Computed properties of Sn2Pt2S6TeSe (Cm)

Sn2Pt2S6TeSe was derived from TiPtS3Se (P3m1; itself made from PtS2 by substitution) by replacing Ti by Sn, then replacing 50% of the Se by Te in an ordered pattern.

Our DFT code relaxed the cell in r2SCAN+D3(BJ), with our DFT code's soft PAW datasets, plane waves to 500 eV, Gaussian smearing of 0.1 eV. That geometry also served for the hybrid HSE06+D3(BJ) (our DFT code) and OFR2 (VASP). A copy was also relaxed with rVV10 (our DFT code).

Computing times, on virtual CPUs of a shared AMD EPYC server
Method | k-points | One run
r2SCAN+D3(BJ) (our DFT code) | 8×8×8 | 5.1 min on 2 CPUs
r2SCAN+D3(BJ) (VASP) | 8×8×8 | not given
rVV10 (our DFT code) | 8×8×8 | 3.1 min on 2 CPUs
OFR2 (VASP) | 8×8×8 | not given
r2SCAN (our DFT code) | 8×8×8 | 2.4 min on 2 CPUs
HSE06+D3(BJ) (our DFT code) | 4×4×4 | 81 s on 4 CPUs
One run is the wall time to compute the 12-atom cell from scratch, at fixed geometry with those k-points, plus any analysis of its bands, orbitals and charges, which differs between methods. Semilocal runs correct the energies, forces and stresses of HSE06+D3(BJ) (our DFT code) for a coarse k-mesh, and a single run's time leaves them out.

Spin-orbit coupling is left out of the properties listed below, though the crystal holds Pt and Te. The formation energy's elemental references include the S8 molecule. OFR2 is an orbital-free form of r2SCAN, made for metals, which takes the density's Laplacian in place of the kinetic energy density. OFR2 typically makes a semiconductor's gap 1.0 eV too narrow. The HSE06+D3(BJ) k-mesh is coarse, which can put its gap about 0.05 eV off. The density of states is a broadened average over interpolated bands, and can be 20% or more from the value at the Fermi level itself.

Band gap (eV): r2SCAN+D3(BJ) gives 0.41, HSE06+D3(BJ) gives 0.83, rVV10 gives 0.00, OFR2 gives 0.32
Formation energy (eV/atom): r2SCAN+D3(BJ) gives −0.506, rVV10 gives −0.426
Volume per atom (Å³): r2SCAN+D3(BJ) gives 22.33, rVV10 gives 22.69
Density of states within 0.4 eV of E_F (states/eV per atom): rVV10 gives 0.20

In r2SCAN+D3(BJ) the gap is indirect; the conduction edge is mainly S p and Sn s.

The crystal is monoclinic (Cm). Its primitive cell in extended XYZ format, in Å:
12
Lattice="-1.8406 3.1879 0 5.5196 3.1867 0.0011 3.6787 -0.0014 -11.4196" pbc="T T T"
S 3.684 2.127 -7.036
S 5.514 5.309 -7.136
S 3.667 4.243 -9.852
S 7.368 4.254 -9.865
S 3.667 2.117 -1.346
S 0.013 2.133 -1.361
Sn 1.84 3.187 -11.32
Sn 5.517 3.185 -11.286
Te 3.683 4.251 -4.382
Se 1.834 1.059 -4.584
Pt 1.821 3.177 -5.878
Pt 5.537 3.197 -5.884